Relaxed structures: Al4As3Sb

In Al4As3Sb, one As atom in 15 (site 1 of 2) was replaced by P or S. All runs used one cell of 40 atoms, in which the atoms and the lattice relaxed.

P substituting for As (site 1 of 2) in Al4As3Sb (I-42m), 1 in 15, relaxed in r2SCAN (VASP):
{"group": "I-4", "cell": {"a": 12.955, "c": 11.569}, "sites": [["Al", "8g", 0.0414, 0.8514, 0.8831], ["Al", "8g", 0.0469, 0.3578, 0.1199], ["Al", "8g", 0.0533, 0.3419, 0.621], ["Al", "8g", 0.0577, 0.8524, 0.3796], ["Al", "8g", 0.2423, 0.2481, 0.8791], ["As", "2b", 0, 0, 0.5], ["As", "2c", 0, 0.5, 0.25], ["As", "8g", 0.0994, 0.199, 0.7513], ["As", "8g", 0.0994, 0.6998, 0.5002], ["As", "8g", 0.1005, 0.7012, 0.9998], ["P", "2a", 0, 0, 0], ["Sb", "2d", 0, 0.5, 0.75], ["Sb", "8g", 0.0997, 0.1994, 0.2487]]}

P substituting for As (site 1 of 2) in Al4As3Sb (I-42m), 1 in 15, relaxed in PBEsol (VASP):
{"group": "I-4", "cell": {"a": 12.954, "c": 11.564}, "sites": [["Al", "8g", 0.0414, 0.8516, 0.8834], ["Al", "8g", 0.0468, 0.3578, 0.1198], ["Al", "8g", 0.0534, 0.3418, 0.6211], ["Al", "8g", 0.0577, 0.8524, 0.3796], ["Al", "8g", 0.2424, 0.2483, 0.879], ["As", "2b", 0, 0, 0.5], ["As", "2c", 0, 0.5, 0.25], ["As", "8g", 0.0992, 0.1989, 0.7515], ["As", "8g", 0.0993, 0.6997, 0.5002], ["As", "8g", 0.1006, 0.7013, 0.9998], ["P", "2a", 0, 0, 0], ["Sb", "2d", 0, 0.5, 0.75], ["Sb", "8g", 0.0997, 0.1993, 0.2486]]}

P substituting for As (site 1 of 2) in Al4As3Sb (I-42m), 1 in 15, relaxed in HSE06 (VASP):
{"group": "I-4", "cell": {"a": 12.946, "c": 11.56}, "sites": [["Al", "8g", 0.0415, 0.8515, 0.883], ["Al", "8g", 0.047, 0.3576, 0.12], ["Al", "8g", 0.0532, 0.342, 0.6211], ["Al", "8g", 0.0575, 0.8524, 0.3795], ["Al", "8g", 0.2425, 0.2482, 0.879], ["As", "2b", 0, 0, 0.5], ["As", "2c", 0, 0.5, 0.25], ["As", "8g", 0.0994, 0.199, 0.7513], ["As", "8g", 0.0994, 0.6998, 0.5002], ["As", "8g", 0.1005, 0.7012, 0.9998], ["P", "2a", 0, 0, 0], ["Sb", "2d", 0, 0.5, 0.75], ["Sb", "8g", 0.0997, 0.1994, 0.2487]]}

S substituting for As (site 1 of 2) in Al4As3Sb (I-42m), 1 in 15, relaxed in r2SCAN (VASP):
{"group": "I-4", "cell": {"a": 12.985, "c": 11.501}, "sites": [["Al", "8g", 0.0428, 0.8462, 0.8824], ["Al", "8g", 0.0474, 0.3587, 0.1189], ["Al", "8g", 0.0525, 0.3411, 0.6212], ["Al", "8g", 0.0579, 0.853, 0.3804], ["Al", "8g", 0.2428, 0.2494, 0.8794], ["As", "2b", 0, 0, 0.5], ["As", "2c", 0, 0.5, 0.25], ["As", "8g", 0.0992, 0.7003, 0.5], ["As", "8g", 0.0998, 0.1985, 0.7525], ["As", "8g", 0.1012, 0.6998, 0.0013], ["S", "2a", 0, 0, 0], ["Sb", "2d", 0, 0.5, 0.75], ["Sb", "8g", 0.0985, 0.1992, 0.2477]]}

S substituting for As (site 1 of 2) in Al4As3Sb (I-42m), 1 in 15, relaxed in PBEsol (VASP):
{"group": "I-4", "cell": {"a": 12.984, "c": 11.493}, "sites": [["Al", "8g", 0.0429, 0.8467, 0.8832], ["Al", "8g", 0.0473, 0.3588, 0.1187], ["Al", "8g", 0.0526, 0.341, 0.6215], ["Al", "8g", 0.0579, 0.853, 0.3804], ["Al", "8g", 0.243, 0.2497, 0.8792], ["As", "2b", 0, 0, 0.5], ["As", "2c", 0, 0.5, 0.25], ["As", "8g", 0.099, 0.7003, 0.5001], ["As", "8g", 0.0998, 0.1983, 0.7528], ["As", "8g", 0.1015, 0.6997, 0.0014], ["S", "2a", 0, 0, 0], ["Sb", "2d", 0, 0.5, 0.75], ["Sb", "8g", 0.0983, 0.1991, 0.2473]]}

S substituting for As (site 1 of 2) in Al4As3Sb (I-42m), 1 in 15, relaxed in HSE06 (VASP):
{"group": "I-4", "cell": {"a": 12.957, "c": 11.523}, "sites": [["Al", "8g", 0.043, 0.8465, 0.8819], ["Al", "8g", 0.0473, 0.3587, 0.1189], ["Al", "8g", 0.0529, 0.3414, 0.6214], ["Al", "8g", 0.0578, 0.8529, 0.3805], ["Al", "8g", 0.2429, 0.2497, 0.8794], ["As", "2b", 0, 0, 0.5], ["As", "2c", 0, 0.5, 0.25], ["As", "8g", 0.0989, 0.7001, 0.5001], ["As", "8g", 0.1001, 0.1984, 0.7524], ["As", "8g", 0.1013, 0.7003, 0.0013], ["S", "2a", 0, 0, 0], ["Sb", "2d", 0, 0.5, 0.75], ["Sb", "8g", 0.0984, 0.1994, 0.2477]]}
